Computed properties of GaAl2B3As6 (Cm)

This crystal was modelled from GaAl5As6 (Cm; itself made from AlAs by substitution) by replacing 60% of the Al by B in an ordered pattern.

The geometry is from PBE (GPAW, 450 eV cutoff) under symmetry constraints. Single-point runs followed with the hybrid HSE06@PBE (GPAW). Values from the machine-learned potential PET-OMat-S follow a separate relaxation.

Computing times, on virtual CPUs of a shared server
Method | k-points | One run
PBE (GPAW) | 6×6×3 | 2.5 min on 2 CPUs
r2SCAN (VASP) | 6×6×3 | not given
HSE06@PBE (GPAW) | 4×4×2 | 4 min on 2 CPUs
PET-OMat-S | n/a | under 1 s on 1 CPU
One run is the wall time to compute the 12-atom cell from scratch, at fixed geometry with those k-points, plus any analysis of its bands, orbitals and charges, which differs between methods.

Band gap (eV): PBE gives 0.32, HSE06@PBE gives 0.99
Formation energy (eV/atom): PBE gives −0.044, PET-OMat-S gives −0.048
Volume per atom (Å³): PBE gives 18.43, PET-OMat-S gives 18.45
Bulk modulus (GPa): PET-OMat-S gives 87
Harmonic-mean electron mass (m_e): PBE gives 0.274
Harmonic-mean hole mass (m_e): PBE gives 0.23

In PBE the gap is direct; the valence edge is mainly As p.

At 0 K, PET-OMat-S finds no imaginary vibration in a supercell of 24 atoms. Its PBE energy of mixing from GaAl5As6 and GaB5As6 in the Cm structure is +101 meV/atom.

Monoclinic, Cm (No. 8), with a = 14.109 Å, b = 3.679 Å, c = 8.839 Å, β = 105.4°
Al 2a (0.4427, 0, 0.892), 2a (0.0585, 0, 0.609)
B 2a (0.7797, 0, 0.551), 2a (0.3762, 0, 0.278), 2a (0.7326, 0, 0.941)
Ga 2a (0.1120, 0, 0.217)
As 2a (0.5880, 0, 0.793), 2a (0.1983, 0, 0.494), 2a (0.8876, 0, 0.419), 2a (0.4955, 0, 0.174), 2a (0.2472, 0, 0.082), 2a (0.8336, 0, 0.797)

Al has 4 As at 2.40 to 2.55 Å; Ga has 4 As at 2.42 to 2.50 Å; B has 4 As at 2.11 to 2.21 Å.